Relaxed structures: InGaAs2

Films of InGaAs2 with (100) faces were cut to different thicknesses. Each has the bulk's composition, and bare surfaces. Indices refer to the conventional cell of the ordered crystal (Pmn21). On the hexagonal axes of the simpler crystal in which Ga and In aren't told apart, (100) is of the type {11-20}. The in-plane lattice was held at the bulk's, and all atoms relaxed.

The (100) surface of InGaAs2 (Pmn21), 4.1 Å film, relaxed in r2SCAN (VASP):
8
Lattice="7.2223 0 0 0 6.8149 0 0 0 15.0687" pbc="T T F"
As 6.453 0.879 6.172
As 4.192 4.484 6.369
In 6.318 3.25 7.222
Ga 4.489 6.734 7.195
In 0.904 6.658 7.847
Ga 2.733 3.326 7.874
As 3.031 1.076 8.7
As 0.769 4.287 8.897

The (100) surface of InGaAs2 (Pmn21), 4.1 Å film, relaxed in PBEsol (VASP):
8
Lattice="7.2071 0 0 0 6.8027 0 0 0 15.0687" pbc="T T F"
As 6.426 0.883 6.163
As 4.201 4.476 6.351
In 6.313 3.241 7.241
Ga 4.472 6.72 7.213
In 0.894 6.643 7.827
Ga 2.735 3.319 7.855
As 3.006 1.074 8.718
As 0.781 4.284 8.906

The (100) surface of InGaAs2 (Pmn21), 8.3 Å film, relaxed in r2SCAN (VASP):
16
Lattice="7.2223 0 0 0 6.8149 0 0 0 19.2062" pbc="T T F"
As 6.617 0.748 6.129
As 4.008 4.401 6.417
In 6.249 3.191 6.92
Ga 4.589 6.651 7.049
In 0.603 0.082 8.391
Ga 3.087 3.535 8.524
As 3.103 1.017 8.582
As 0.72 4.254 8.607
As 6.502 0.846 10.6
As 4.119 4.425 10.624
Ga 4.135 0.128 10.682
In 6.62 3.49 10.815
Ga 2.633 3.244 12.157
In 0.973 6.598 12.286
As 3.215 0.994 12.789
As 0.605 4.155 13.077

The (100) surface of InGaAs2 (Pmn21), 8.3 Å film, relaxed in PBEsol (VASP):
16
Lattice="7.2071 0 0 0 6.8027 0 0 0 19.2062" pbc="T T F"
As 6.613 0.749 6.132
As 4.005 4.389 6.415
In 6.235 3.179 6.955
Ga 4.592 6.636 7.071
In 0.591 0.087 8.399
Ga 3.1 3.528 8.529
As 3.088 1.017 8.584
As 0.734 4.251 8.613
As 6.473 0.85 10.593
As 4.119 4.418 10.622
Ga 4.107 0.126 10.678
In 6.616 3.489 10.807
Ga 2.615 3.235 12.135
In 0.972 6.58 12.252
As 3.202 0.988 12.792
As 0.595 4.15 13.074

The (100) surface of InGaAs2 (Pmn21), 12.4 Å film, relaxed in r2SCAN (VASP):
24
Lattice="7.2223 0 0 0 6.8149 0 0 0 23.3436" pbc="T T F"
As 6.609 0.711 6.107
As 4.002 4.379 6.458
In 6.251 3.16 6.866
Ga 4.593 6.631 7.066
In 0.609 0.051 8.37
As 0.736 4.23 8.53
As 3.098 0.99 8.611
Ga 3.089 3.5 8.566
As 6.514 0.83 10.548
Ga 4.175 0.07 10.666
In 6.599 3.468 10.675
As 4.108 4.391 10.651
In 0.624 0.061 12.669
As 3.114 0.984 12.693
Ga 3.047 3.478 12.678
As 0.709 4.238 12.795
As 4.124 4.397 14.733
Ga 4.134 0.092 14.778
As 6.486 0.823 14.814
In 6.613 3.459 14.974
Ga 2.629 3.223 16.277
In 0.971 6.568 16.478
As 3.221 0.971 16.886
As 0.613 4.118 17.237

The (100) surface of InGaAs2 (Pmn21), 12.4 Å film, relaxed in PBEsol (VASP):
24
Lattice="7.2071 0 0 0 6.8027 0 0 0 23.3436" pbc="T T F"
As 6.603 0.71 6.116
As 3.994 4.367 6.464
In 6.232 3.145 6.91
Ga 4.598 6.612 7.102
In 0.603 0.055 8.379
As 0.744 4.227 8.544
As 3.086 0.989 8.622
Ga 3.095 3.493 8.576
As 6.498 0.835 10.547
Ga 4.164 0.069 10.667
In 6.588 3.468 10.68
As 4.104 4.384 10.654
In 0.619 0.067 12.664
As 3.103 0.983 12.689
Ga 3.043 3.47 12.677
As 0.709 4.236 12.797
As 4.121 4.391 14.722
Ga 4.112 0.091 14.768
As 6.463 0.825 14.8
In 6.604 3.456 14.965
Ga 2.609 3.211 16.242
In 0.975 6.546 16.433
As 3.213 0.965 16.88
As 0.604 4.111 17.227

The (100) surface of InGaAs2 (Pmn21), 16.5 Å film, relaxed in r2SCAN (VASP):
32
Lattice="7.2223 0 0 0 6.8149 0 0 0 27.4811" pbc="T T F"
As 6.599 0.692 6.095
As 3.998 4.368 6.478
In 6.249 3.143 6.847
Ga 4.594 6.619 7.085
In 0.607 0.039 8.356
As 0.738 4.218 8.499
As 3.096 0.975 8.633
Ga 3.087 3.487 8.586
As 6.518 0.815 10.536
In 6.594 3.452 10.631
Ga 4.183 0.055 10.685
As 4.107 4.376 10.677
In 0.639 0.04 12.649
As 3.116 0.973 12.719
Ga 3.047 3.462 12.715
As 0.723 4.23 12.729
Ga 4.176 0.055 14.766
As 6.499 0.822 14.753
In 6.583 3.448 14.832
As 4.107 4.38 14.762
As 3.115 0.968 16.804
Ga 3.039 3.462 16.796
In 0.629 0.045 16.851
As 0.705 4.223 16.945
As 4.126 4.383 18.848
Ga 4.135 0.079 18.895
As 6.485 0.81 18.982
In 6.615 3.447 19.125
Ga 2.629 3.212 20.396
In 0.973 6.55 20.634
As 3.224 0.961 21.003
As 0.623 4.099 21.386

The (100) surface of InGaAs2 (Pmn21), 16.5 Å film, relaxed in PBEsol (VASP):
32
Lattice="7.2071 0 0 0 6.8027 0 0 0 27.4811" pbc="T T F"
As 6.593 0.692 6.107
As 3.988 4.356 6.486
In 6.23 3.131 6.888
Ga 4.597 6.602 7.118
In 0.598 0.045 8.371
As 0.748 4.216 8.51
As 3.084 0.974 8.647
Ga 3.097 3.478 8.601
As 6.501 0.819 10.543
In 6.582 3.453 10.632
Ga 4.17 0.052 10.69
As 4.102 4.368 10.687
In 0.638 0.042 12.65
As 3.108 0.968 12.722
Ga 3.041 3.451 12.719
As 0.721 4.224 12.732
As 6.486 0.822 14.75
Ga 4.167 0.05 14.763
In 6.569 3.444 14.831
As 4.099 4.369 14.759
In 0.625 0.052 16.85
As 3.105 0.966 16.794
Ga 3.037 3.454 16.791
As 0.706 4.221 16.938
As 4.123 4.375 18.834
Ga 4.11 0.077 18.88
As 6.459 0.814 18.971
In 6.609 3.446 19.11
Ga 2.61 3.2 20.363
In 0.977 6.532 20.593
As 3.22 0.955 20.995
As 0.614 4.093 21.374
